Relaxed structures: MgY2Pt3Ge4

One point defect at a time was put into MgY2Pt3Ge4: Pt-on-Ge antisite (site 2 of 3); Y vacancy. The perfect cell has 30 atoms. Its lattice was held, and the atoms relaxed.

MgY2Pt3Ge4 (P-4m2), relaxed in r2SCAN (VASP):
{"group": "P-4m2", "cell": {"a": 4.11, "c": 11.064}, "sites": [["Ge", "1c", 0.5, 0.5, 0.5], ["Ge", "1d", 0, 0, 0.5], ["Ge", "2g", 0, 0.5, 0.1466], ["Mg", "1a", 0, 0, 0], ["Pt", "1b", 0.5, 0.5, 0], ["Pt", "2g", 0, 0.5, 0.3673], ["Y", "2g", 0, 0.5, 0.7525]]}

MgY2Pt3Ge4 (P-4m2), relaxed in PBEsol (Quantum ESPRESSO):
{"group": "P-4m2", "cell": {"a": 4.085, "c": 11.029}, "sites": [["Ge", "1c", 0.5, 0.5, 0.5], ["Ge", "1d", 0, 0, 0.5], ["Ge", "2g", 0, 0.5, 0.1466], ["Mg", "1a", 0, 0, 0], ["Pt", "1b", 0.5, 0.5, 0], ["Pt", "2g", 0, 0.5, 0.3665], ["Y", "2g", 0, 0.5, 0.752]]}

A neutral Pt-on-Ge antisite (site 2 of 3) in MgY2Pt3Ge4 (P-4m2), 30-atom cell, relaxed in r2SCAN (VASP):
{"group": "C222", "cell": {"a": 5.812, "b": 17.436, "c": 11.064}, "sites": [["Ge", "2c", 0, 0.5, 0.5], ["Ge", "4h", 0, 0.154, 0.5], ["Ge", "4h", 0, 0.3318, 0.5], ["Ge", "4k", 0.25, 0.25, 0.1528], ["Ge", "8l", 0.2445, 0.4162, 0.8594], ["Mg", "2a", 0, 0, 0], ["Mg", "4g", 0, 0.3288, 0], ["Pt", "2b", 0, 0.5, 0], ["Pt", "2d", 0, 0, 0.5], ["Pt", "4g", 0, 0.1665, 0], ["Pt", "4k", 0.25, 0.25, 0.3756], ["Pt", "8l", 0.2195, 0.4134, 0.6436], ["Y", "4k", 0.25, 0.25, 0.748], ["Y", "8l", 0.237, 0.0823, 0.2544]]}

A neutral Pt-on-Ge antisite (site 2 of 3) in MgY2Pt3Ge4 (P-4m2), 30-atom cell, relaxed in PBEsol (Quantum ESPRESSO):
{"group": "C222", "cell": {"a": 5.776, "b": 17.329, "c": 11.029}, "sites": [["Ge", "2c", 0, 0.5, 0.5], ["Ge", "4h", 0, 0.1544, 0.5], ["Ge", "4h", 0, 0.3318, 0.5], ["Ge", "4k", 0.25, 0.25, 0.1525], ["Ge", "8l", 0.2449, 0.4163, 0.859], ["Mg", "2a", 0, 0, 0], ["Mg", "4g", 0, 0.3293, 0], ["Pt", "2b", 0, 0.5, 0], ["Pt", "2d", 0, 0, 0.5], ["Pt", "4g", 0, 0.1667, 0], ["Pt", "4k", 0.25, 0.25, 0.3742], ["Pt", "8l", 0.2205, 0.4135, 0.6438], ["Y", "4k", 0.25, 0.25, 0.7482], ["Y", "8l", 0.2361, 0.082, 0.2552]]}

A neutral Y vacancy in MgY2Pt3Ge4 (P-4m2), 30-atom cell, relaxed in r2SCAN (VASP):
29
Lattice="4.1097 4.1097 0 -4.1097 8.2193 0 0 0 11.0636" pbc="T T T"
Mg 0.015 0.099 0.045
Mg -0.015 4.01 0.045
Pt -2.055 6.165 0.017
Mg 0 8.219 0.002
Ge 2.055 4.11 1.639
Ge -2.048 8.244 1.647
Ge 2.048 8.195 1.647
Y 0.034 6.142 2.729
Y -0.034 10.297 2.729
Pt 2.055 4.11 4.081
Pt -2.025 8.162 4.093
Pt 2.025 8.276 4.093
Ge 0.001 4.129 5.496
Ge 2.045 6.176 5.484
Ge -2.045 10.262 5.484
Ge -0.001 12.31 5.496
Ge -2.055 6.165 5.59
Ge 0 8.219 5.568
Pt 0 2.055 6.928
Pt 0.011 6.169 7.017
Pt -0.011 10.269 7.017
Y 2.055 4.11 8.308
Y -2.057 8.233 8.317
Y 2.057 8.205 8.317
Ge 0 2.055 9.389
Ge -0.025 6.125 9.457
Ge 0.025 10.314 9.457
Pt 1.997 6.149 11.033
Pt -1.997 10.29 11.033

A neutral Y vacancy in MgY2Pt3Ge4 (P-4m2), 30-atom cell, relaxed in PBEsol (Quantum ESPRESSO):
29
Lattice="4.0845 4.0845 0 -4.0845 8.1691 0 0 0 11.0288" pbc="T T T"
Mg 0.013 0.085 0.036
Mg -0.013 3.999 0.036
Pt -2.042 6.127 0.026
Mg 0 8.169 0
Ge 2.042 4.085 1.637
Ge 2.039 8.134 1.639
Ge -2.039 8.204 1.639
Y 0.023 6.111 2.726
Y -0.023 10.227 2.726
Pt -2.07 4.142 4.064
Pt 2.042 4.085 4.053
Pt -2.014 8.111 4.064
Ge 0.002 4.103 5.481
Ge 2.035 6.139 5.466
Ge -2.035 10.199 5.466
Ge -0.002 12.235 5.481
Ge -2.042 6.127 5.575
Ge 0 8.169 5.551
Pt 0 2.042 6.925
Pt 0.013 6.131 7.006
Pt -0.013 10.207 7.006
Y 2.042 4.085 8.28
Y -2.044 8.185 8.29
Y 2.044 8.154 8.29
Ge 0 2.042 9.364
Ge -0.029 6.089 9.425
Ge 0.029 10.249 9.425
Pt 1.988 6.109 10.998
Pt -1.988 10.23 10.998
